Tetragonal RbAlSe2 from first principles

This crystal was derived from NaAlSe2 (I4/mcm) by replacing Na by Rb.

How was it computed?
Structure relaxed by PBEsol in the program VASP. Also run on that structure: G0W0@HSE06 (VASP).

Computing times, on virtual CPUs of a shared Intel Xeon server
Method | k-points | One run
PBEsol (VASP) | 5×5×5 | 73 s on 1 CPU
r2SCAN (VASP) | 5×5×5 | 3.2 min on 1 CPU
mTASK (VASP) | 5×5×5 | 3.1 min on 1 CPU
DD-r2SCANH (VASP) | 3×3×3 | 2.3 min on 4 CPUs
HSE06 (VASP) | 3×3×3 | 2.9 min on 4 CPUs
G0W0@HSE06 (VASP) | 3×3×3 | 34 min on 16 CPUs
evGW@r2SCAN (VASP) | 3×3×3 | 12 min on 16 CPUs
G0W0+BSE (VASP) | 5×5×5 | 28 min on 16 CPUs
One run is the wall time to compute the 8-atom cell from scratch, at fixed geometry with those k-points, plus any analysis of its bands, orbitals and charges, which differs between methods. One run of DD-r2SCANH (VASP) leaves out the run for its permittivity. The time of a method with +BSE in its name includes its semilocal bands and screening, but not the run whose gap it borrows.

The G0W0@HSE06 gap is rough, as its basis and k-mesh aren't fully converged. For the thermal conductivity, force constants were fitted to randomly displaced supercells, with k-meshes of their own, for the phonons' Boltzmann equation with three-phonon, four-phonon and isotope scattering. The crystal is perfect, ordered and at its 0 K volume, and conduction and scattering by electrons are left out. With r2SCAN or PBEsol, half of about 90 measured crystals came within a fifth and nine in ten within a factor of 2, not counting the softest and most anharmonic, for which no value is given. Heat that tunnels between modes is added, by Wigner's formula. Where no program gave Born charges under r2SCAN, PBEsol's were used, which in eleven tests changed a value by up to 4%. A learned potential lacks long-range dipole forces, and is typically 10 to 25% from DFT.

What does the calculation predict?
Property | Method and value
Band gap (eV) | PBEsol gives 2.82, G0W0@HSE06 gives 4.71
Formation energy (eV/atom) | PBEsol gives −1.093
Volume per atom (Å³) | PBEsol gives 27.28
Mean lattice thermal conductivity at 300 K (W/(m K)) | PBEsol gives 2.36

In PBEsol the gap is direct; the valence edge is mainly Se p. evGW@r2SCAN tends to overestimate gaps. The self-consistent evGW@r2SCAN in the program VASP gives a band gap of 5.00 eV. Excitons were added by the Bethe-Salpeter equation (G0W0+BSE, in VASP), on r2SCAN bands moved rigidly to the gap of G0W0@HSE06. The equation's k-mesh and limited bands can put its refractive index 5% off, or 10% near the absorption edge. Too narrow a borrowed gap puts the excitons too low by as much, and an index too high. In G0W0+BSE, the mean refractive index at 589 nm is 2.26.

What is known of its stability?
At 0 K, PBEsol finds no imaginary vibration at the zone centre.

Where are the atoms?
Tetragonal, I4/mcm (No. 140), with a = 8.207 Å, c = 6.481 Å
Rb 4a (0, 0, 1/4)
Al 4b (0, 1/2, 1/4)
Se 8h (0.156, 0.344, 0)